Relaxed structures: BaFe2NbO6

In BaFe2NbO6, every Nb atom was replaced by Zr, Sn or Hf. Each began in the structure of BaFe2NbO6, and the atoms and the lattice relaxed within its symmetry.

BaFe2HfO6 (R3), spin-polarized, relaxed in PBEsol (VASP):
{"group": "R3", "cell": {"a": 5.404, "c": 14.221}, "sites": [["Ba", "3a", 0, 0, 0.4893], ["Fe", "3a", 0, 0, 0.2497], ["Fe", "3a", 0, 0, 0.7418], ["Hf", "3a", 0, 0, 0.9548], ["O", "9b", 0.0191, 0.5405, 0.5156], ["O", "9b", 0.0302, 0.3399, 0.3392]]}
